Crystal record: Rb2AuCl (P4/mmm)

Rb2AuCl was modelled from Rb2AuBr (P4/mmm) by replacing Br by Cl.

HSE06: hybrid DFT (VASP), gave the structure
r2SCAN: meta-GGA DFT (VASP), relaxed for itself
PET-OMat-S: machine-learned potential, relaxed for itself
SCAN: meta-GGA DFT (GPAW), at the HSE06 geometry

Computing times, on virtual CPUs of a shared AMD EPYC server
Method | k-points | One run
HSE06 (VASP) | 6×6×3 | not given
r2SCAN (VASP) | 7×7×4 | not given
SCAN (GPAW) | 7×7×4 | 2.4 min on 2 CPUs
HSE12s (VASP) | 4×4×2 | not given
PET-OMat-S | n/a | under 1 s on 1 CPU
One run is the wall time to compute the 4-atom cell from scratch, at fixed geometry with those k-points, plus any analysis of its bands, orbitals and charges, which differs between methods. Semilocal runs correct the energies, forces and stresses of HSE06 (VASP) for a coarse k-mesh, and a single run's time leaves them out.

The crystal is tetragonal (P4/mmm). Its primitive cell in fractional coordinates:
a, b, c = 4.051, 4.051, 8.303 Å; α, β, γ = 90°, 90°, 90°
Cl 0.5 0.5 0.5
Rb 0 0 0.2655
Rb 0 0 0.7345
Au 0.5 0.5 0

Property | Method and value
Band gap (eV) | HSE06 gives 1.80, r2SCAN gives 1.80, SCAN gives 2.03
Formation energy (eV/atom) | HSE06 gives −1.097, r2SCAN gives −1.246, PET-OMat-S gives −1.152
Volume per atom (Å³) | HSE06 gives 34.07, r2SCAN gives 32.41, PET-OMat-S gives 34.56
Bulk modulus (GPa) | PET-OMat-S gives 14
Harmonic-mean hole mass (m_e) | r2SCAN gives 0.43
Shear modulus (GPa) | PET-OMat-S gives 8
Debye temperature from elasticity (K) | PET-OMat-S gives 129
Highest TO phonon at Γ (cm⁻¹) | r2SCAN gives 119, PET-OMat-S gives 103

In HSE06 the gap is indirect. Local-orbital PBEsol in the program GPAW disagrees on the band gap, giving 1.22 eV.

At 0 K, PBEsol in the program Quantum ESPRESSO finds no imaginary vibration at the zone centre.